Cd2ZrO4 (Pbam)

Cd2ZrO4 was derived from Ca2ZrO4 (Pbam) by replacing Ca by Cd.

We optimised the atoms and lattice with plane-wave r2SCAN in our DFT code, keeping the symmetry. We then ran the hybrid HSE06 (VASP) on the result. For comparison we relaxed it with PBEsol (our DFT code) and the machine-learned potential SevenNet-l3i5.

Computing times, on virtual CPUs of a shared AMD EPYC server
Method | k-points | One run
r2SCAN (our DFT code) | 4×3×7 | 54 s on 1 CPU
PBEsol (our DFT code) | 4×3×7 | 31 s on 1 CPU
TASK (GPAW) | 4×3×7 | not given
r2SCAN+D3(BJ)-ATM (our DFT code) | 4×3×7 | 35 s on 1 CPU
M06 (VASP) | 2×2×4 | not given
HSE06 (VASP) | 2×2×4 | not given
HSE06+BSE (VASP) | 4×3×7 | not given
SevenNet-l3i5 | n/a | under 1 s on 1 CPU
One run is the wall time to compute the 14-atom cell from scratch, at fixed geometry with those k-points, plus any analysis of its bands, orbitals and charges, which differs between methods. The time of a method with +BSE in its name includes its semilocal bands and screening, but not the run whose gap it borrows.

Band gap (eV): r2SCAN gives 2.11, HSE06 gives 3.02, PBEsol gives 1.52
Formation energy (eV/atom): r2SCAN gives −2.269, PBEsol gives −2.056, SevenNet-l3i5 gives −1.977
Volume per atom (Å³): r2SCAN gives 13.05, PBEsol gives 12.93, SevenNet-l3i5 gives 13.62
Mean static permittivity: r2SCAN gives 27.5, PBEsol gives 32.7
Bulk modulus (GPa): PBEsol gives 121, SevenNet-l3i5 gives 100
Harmonic-mean electron mass (m_e): r2SCAN gives 0.286, PBEsol gives 0.255

In r2SCAN the gap is direct; the valence edge is mainly O p; the conduction edge is mainly Cd s and O s. Excitons were added by the Bethe-Salpeter equation (HSE06+BSE, in VASP), on r2SCAN bands moved rigidly to the gap of HSE06. The equation's k-mesh and limited bands can put its refractive index 5% off, or 10% near the absorption edge. HSE06's gap is often 1 to 3 eV too narrow in a wide-gap crystal, and about 1 eV in a thin film, which puts the excitons too low by as much, and an index up to 15% too high. In HSE06+BSE, the mean refractive index at 589 nm is 2.29.

At 0 K, r2SCAN finds no imaginary vibration at the zone centre.

The crystal is orthorhombic (Pbam). Its primitive cell in extended XYZ format, in Å:
14
Lattice="5.5313 0 0 0 10.2109 0 0 0 3.2355" pbc="T T T"
O 1.277 0.469 0
O 4.254 9.742 0
O 4.042 4.637 0
O 1.489 5.574 0
O 0.849 8.275 1.618
O 4.683 1.936 1.618
O 3.614 7.041 1.618
O 1.917 3.17 1.618
Cd 0.266 3.267 0
Cd 5.265 6.944 0
Cd 3.032 1.838 0
Cd 2.5 8.373 0
Zr 0 0 1.618
Zr 2.766 5.105 1.618

Zr has 6 O at 2.11 Å; Cd has 6 O at 2.23 to 2.61 Å.